Tetragonal TiNi2SiGe from first principles

This crystal was derived from TiNi2Si2 (I4/mmm) by making a 1 + 1 superlattice of Si and Ge (001) planes (on the ordered crystal's own axes).

Method
Structure relaxed by r2SCAN in the program VASP. Also run on that structure: the hybrid HSE06 (VASP) and RPA@r2SCAN (VASP). Relaxed separately: the machine-learned potential MACE-MPA-0.

Computing times, on virtual CPUs of a shared AMD EPYC server
Method | k-points | One run
r2SCAN (VASP) | 10×10×10 | not given
r2SCAN (GPAW) | 10×10×10 | 8.4 min on 8 CPUs
r2SCAN-L (VASP) | 10×10×10 | not given
r2SCAN+rVV10 (VASP) | 10×10×10 | not given
HSE06 (VASP) | 10×10×10 | not given
RPA@r2SCAN (VASP) | n/a | not given
MACE-MPA-0 | n/a | under 1 s on 1 CPU
One run is the wall time to compute the 5-atom cell from scratch, at fixed geometry with those k-points, plus any analysis of its bands, orbitals and charges, which differs between methods. HSE06 (VASP) takes its exact exchange from every second k-point along each axis. The RPA's time for a cell covers about twenty starts of its program, on the primitive cell and several k-meshes, which count as one run.

The properties listed below are for a state with no moment on Ni. The RPA's numerical error is about 5 meV per atom in a crystal with a clear gap and 15 in one without, or at times three times that, so it doesn't resolve smaller differences. Its formation energies count from magnetic elements whose own energies can be 0.1 to 0.2 eV per atom off. HSE06 tends to make a metal's bands too wide and its moments too large, so a GGA is often nearer to measurement. The density of states is a broadened average over interpolated bands, and can be 20% or more from the value at the Fermi level itself.

Structure
The crystal is tetragonal (I4mm). Its primitive cell in fractional coordinates:
a, b, c = 3.633, 3.633, 5.658 Å; α, β, γ = 71.27°, 71.27°, 90°
Ge 0.6131 0.6131 0.7739
Si 0.3837 0.3837 0.2327
Ti 0.9902 0.9902 0.0196
Ni 0.2565 0.7565 0.4869
Ni 0.7565 0.2565 0.4869

Properties
Formation energy (eV/atom): r2SCAN gives −0.519, RPA@r2SCAN gives −0.436, MACE-MPA-0 gives −0.548
Volume per atom (Å³): r2SCAN gives 13.31, MACE-MPA-0 gives 13.60
Bulk modulus (GPa): MACE-MPA-0 gives 171
Density of states within 0.4 eV of E_F (states/eV per atom): r2SCAN gives 0.69, HSE06 gives 0.49

It has no band gap in r2SCAN, and the states at the Fermi level are mainly Ni d and Ti d. It has none in HSE06 either.

Stability
At 0 K, MACE-MPA-0 finds no imaginary vibration in a supercell of 40 atoms.